Relaxed structures: UB2C

In UB2C, every U atom was replaced by Zr or La. Each began in the structure of UB2C, and the atoms and the lattice relaxed within its symmetry.

UB2C (R-3m), spin-polarized, relaxed in LDA:
{"group": "R-3m", "cell": {"a": 6.449, "c": 10.472}, "sites": [["B", "18g", 0, 0.2695, 0.5], ["C", "9d", 0, 0.5, 0.5], ["U", "3a", 0, 0, 0], ["U", "6c", 0, 0, 0.3086]]}

UB2C (R-3m), spin-polarized, relaxed in r2SCAN (doubtful):
{"group": "R-3m", "cell": {"a": 6.578, "c": 10.826}, "sites": [["B", "18g", 0, 0.2731, 0.5], ["C", "9d", 0, 0.5, 0.5], ["U", "3a", 0, 0, 0], ["U", "6c", 0, 0, 0.3126]]}

UB2C (R-3m), spin-polarized, relaxed in HSE06 (doubtful):
{"group": "R-3m", "cell": {"a": 6.558, "c": 10.877}, "sites": [["B", "18g", 0, 0.2731, 0.5], ["C", "9d", 0, 0.5, 0.5], ["U", "3a", 0, 0, 0], ["U", "6c", 0, 0, 0.3111]]}

ZrB2C (R-3m), unstable to distortion according to a learned potential, relaxed in LDA:
{"group": "R-3m", "cell": {"a": 6.379, "c": 9.854}, "sites": [["B", "18g", 0, 0.2684, 0.5], ["C", "9d", 0, 0.5, 0.5], ["Zr", "3a", 0, 0, 0], ["Zr", "6c", 0, 0, 0.3069]]}

ZrB2C (R-3m), unstable to distortion according to a learned potential, relaxed in r2SCAN:
{"group": "R-3m", "cell": {"a": 6.451, "c": 10.052}, "sites": [["B", "18g", 0, 0.2682, 0.5], ["C", "9d", 0, 0.5, 0.5], ["Zr", "3a", 0, 0, 0], ["Zr", "6c", 0, 0, 0.3049]]}

ZrB2C (R-3m), unstable to distortion according to a learned potential, relaxed in HSE06:
{"group": "R-3m", "cell": {"a": 6.429, "c": 9.992}, "sites": [["B", "18g", 0, 0.2682, 0.5], ["C", "9d", 0, 0.5, 0.5], ["Zr", "3a", 0, 0, 0], ["Zr", "6c", 0, 0, 0.3046]]}

LaB2C (R-3m), relaxed in LDA:
{"group": "R-3m", "cell": {"a": 6.612, "c": 11.716}, "sites": [["B", "18g", 0, 0.2762, 0.5], ["C", "9d", 0, 0.5, 0.5], ["La", "3a", 0, 0, 0], ["La", "6c", 0, 0, 0.3103]]}

LaB2C (R-3m), relaxed in HSE06:
{"group": "R-3m", "cell": {"a": 6.7, "c": 11.857}, "sites": [["B", "18g", 0, 0.2779, 0.5], ["C", "9d", 0, 0.5, 0.5], ["La", "3a", 0, 0, 0], ["La", "6c", 0, 0, 0.3095]]}

ZrB2C (R-3m), held on the lattice of UB2C, relaxed in PBEsol:
{"group": "R-3m", "cell": {"a": 6.497, "c": 10.53}, "sites": [["B", "18g", 0, 0.2674, 0.5], ["C", "9d", 0, 0.5, 0.5], ["Zr", "3a", 0, 0, 0], ["Zr", "6c", 0, 0, 0.2993]]}

ZrB2C (R-3m), held on the lattice of UB2C, relaxed in LDA:
{"group": "R-3m", "cell": {"a": 6.449, "c": 10.472}, "sites": [["B", "18g", 0, 0.2675, 0.5], ["C", "9d", 0, 0.5, 0.5], ["Zr", "3a", 0, 0, 0], ["Zr", "6c", 0, 0, 0.2997]]}

ZrB2C (R-3m), held on the lattice of UB2C, relaxed in r2SCAN:
{"group": "R-3m", "cell": {"a": 6.579, "c": 10.825}, "sites": [["B", "18g", 0, 0.2674, 0.5], ["C", "9d", 0, 0.5, 0.5], ["Zr", "3a", 0, 0, 0], ["Zr", "6c", 0, 0, 0.2941]]}

ZrB2C (R-3m), held on the lattice of UB2C, relaxed in HSE06:
{"group": "R-3m", "cell": {"a": 6.559, "c": 10.872}, "sites": [["B", "18g", 0, 0.2672, 0.5], ["C", "9d", 0, 0.5, 0.5], ["Zr", "3a", 0, 0, 0], ["Zr", "6c", 0, 0, 0.2919]]}
